Relaxed structures: GeSi2N4

One point defect at a time was put into GeSi2N4: N vacancy (site 2 of 4); Ge vacancy; Cu interstitial. The perfect cell has 28 atoms. Its lattice was held, and the atoms relaxed.

A neutral N vacancy (site 2 of 4) in GeSi2N4 (P21/m), 28-atom cell, spin-polarized, relaxed in PBEsol (GPAW):
27
Lattice="0 -5.9513 0 7.8046 0 -0.036 3.8711 2.9757 6.7321" pbc="T T T"
N 5.312 -5.207 0.247
N 5.29 -2.232 0.242
Si 5.318 -3.716 1.173
Si 5.318 -0.748 1.173
Ge 2.263 -3.714 1.565
Ge 2.263 -0.749 1.565
N 1.338 -2.232 2.103
N 1.337 0.744 2.087
N 6.745 -3.713 2.183
N 6.745 -0.751 2.183
N 3.979 -3.738 2.283
N 3.979 -0.726 2.283
Si 7.533 -2.232 2.729
Si 7.527 0.744 2.677
Si 4.232 -3.729 4.021
Si 4.232 -0.735 4.021
N 7.631 0.744 4.406
N 4.981 -2.232 4.476
N 7.749 -2.232 4.456
N 10.407 -3.752 4.674
N 10.407 -0.712 4.674
Ge 9.478 -2.232 5.135
Ge 9.368 0.744 5.119
Si 6.166 0.744 5.398
Si 6.363 -2.232 5.524
N 6.272 -0.718 6.432
N 6.272 2.205 6.432

A neutral Ge vacancy in GeSi2N4 (P21/m), 28-atom cell, spin-polarized, relaxed in PBEsol (GPAW):
27
Lattice="0 -5.9513 0 7.8046 0 -0.036 3.8711 2.9757 6.7321" pbc="T T T"
N 5.301 -5.211 0.218
N 5.301 -2.228 0.218
Si 5.318 -3.72 1.121
Si 5.313 -0.744 1.154
Ge 2.249 -0.744 1.541
N 6.783 -3.72 2.102
N 1.383 -2.212 2.191
N 6.716 -0.744 2.185
N 1.383 0.724 2.191
N 4.083 -3.72 2.321
N 3.97 -0.744 2.252
Si 7.556 -2.227 2.672
Si 7.556 0.739 2.672
Si 4.114 -3.72 4.041
Si 4.135 -0.744 3.983
N 7.678 -2.267 4.415
N 7.678 0.78 4.415
N 4.903 -2.226 4.518
N 4.903 0.738 4.518
N 10.336 -0.744 4.625
N 10.367 -3.72 4.726
Ge 9.39 -2.236 5.095
Ge 9.39 0.748 5.095
Si 6.334 -2.214 5.537
Si 6.334 0.726 5.537
N 6.416 -0.744 6.408
N 6.33 2.232 6.433

A neutral Cu interstitial in GeSi2N4 (P21/m), 28-atom cell, relaxed in PBEsol (GPAW):
29
Lattice="0 -5.9513 0 7.8046 0 -0.036 3.8711 2.9757 6.7321" pbc="T T T"
Cu 0.04 -2.236 0.037
N 5.339 -5.212 0.244
N 5.2 -2.236 0.293
Si 5.297 -3.738 1.195
Si 5.297 -0.734 1.195
Ge 2.242 -3.739 1.581
Ge 2.242 -0.733 1.581
N 1.236 -2.236 1.947
N 1.266 0.74 2.031
N 3.946 -3.744 2.279
N 6.685 -3.737 2.264
N 3.946 -0.728 2.279
N 6.685 -0.735 2.264
Si 7.474 -2.236 2.718
Si 7.51 0.74 2.764
Si 4.16 -3.717 3.997
Si 4.16 -0.755 3.997
N 7.713 -2.236 4.43
N 10.322 -3.702 4.536
N 4.947 -2.236 4.512
N 10.322 -0.77 4.536
N 4.96 0.74 4.516
N 7.765 0.74 4.475
Ge 9.415 -2.236 5.12
Ge 9.504 0.74 5.193
Si 6.373 -2.236 5.528
Si 6.407 0.74 5.551
N 6.392 -0.761 6.467
N 6.392 2.24 6.467
